Relaxed structures: CSi9

In CSi9, every Si atom was replaced by Sn or Pb. Each began in the structure of CSi9, and the atoms and the lattice relaxed within its symmetry.

CSn9 (I-4), relaxed in PBEsol (VASP) (doubtful: the result may have an error that comes from the set-up or the analysis):
{"group": "I-4", "cell": {"a": 9.77, "c": 6.259}, "sites": [["C", "2d", 0, 0.5, 0.75], ["Sn", "2b", 0, 0, 0.5], ["Sn", "8g", 0.0808, 0.3289, 0.9466], ["Sn", "8g", 0.1034, 0.7849, 0.2505]]}

CPb9 (I-4), unstable to distortion according to a learned potential, relaxed in PBEsol (VASP) (doubtful: the result may have an error that comes from the set-up or the analysis):
{"group": "I-4", "cell": {"a": 8.912, "c": 7.606}, "sites": [["C", "2c", 0, 0.5, 0.25], ["Pb", "2b", 0, 0, 0.5], ["Pb", "8g", 0.0173, 0.269, 0.1187], ["Pb", "8g", 0.1197, 0.2839, 0.7027]]}
